Relaxed structures: PtSSe

Sheets with different numbers of (100) layers were taken from layered PtSSe, stacked as in the bulk. Indices refer to the conventional cell of the ordered crystal (P21/m). On the hexagonal axes of the simpler crystal in which S and Se aren't told apart, (100) is of the type {0001}. Each sheet stands free in vacuum, and its atoms and in-plane lattice relaxed.

A sheet of PtSSe (P21/m), 1 layer, relaxed in PBE+D3(BJ) (VASP):
6
Lattice="6.2708 0 0 0 3.6172 0 0 0 15.5538" pbc="T T F"
Se 3.658 0.904 6.444
S 0.519 2.713 6.539
Pt 1.524 0.904 7.768
Pt 4.747 2.713 7.786
S 5.752 0.904 9.015
Se 2.613 2.713 9.11

A sheet of PtSSe (P21/m), 2 layers, relaxed in PBE+D3(BJ) (VASP):
12
Lattice="6.3099 0 0 0 3.6416 0 0 0 20.3204" pbc="T T F"
Se 3.681 0.91 6.385
S 0.514 2.731 6.469
Pt 1.525 0.91 7.696
Pt 4.774 2.731 7.724
S 5.787 0.91 8.924
Se 2.619 2.731 9.001
Se 3.712 0.91 11.32
S 0.544 2.731 11.396
Pt 1.556 0.91 12.597
Pt 4.806 2.731 12.624
S 5.817 0.91 13.852
Se 2.65 2.731 13.936

A sheet of PtSSe (P21/m), 3 layers, relaxed in PBE+D3(BJ) (VASP):
18
Lattice="6.3244 0 0 0 3.6515 0 0 0 25.0869" pbc="T T F"
Se 3.693 0.913 6.36
S 0.518 2.739 6.445
Pt 1.531 0.913 7.668
Pt 4.789 2.739 7.695
S 5.803 0.913 8.891
Se 2.628 2.739 8.966
Se 3.719 0.913 11.252
S 0.538 2.739 11.319
Pt 1.551 0.913 12.526
Pt 4.815 2.739 12.561
S 5.829 0.913 13.768
Se 2.648 2.739 13.835
Se 3.738 0.913 16.121
S 0.564 2.739 16.196
Pt 1.578 0.913 17.392
Pt 4.835 2.739 17.419
S 5.848 0.913 18.642
Se 2.673 2.739 18.727
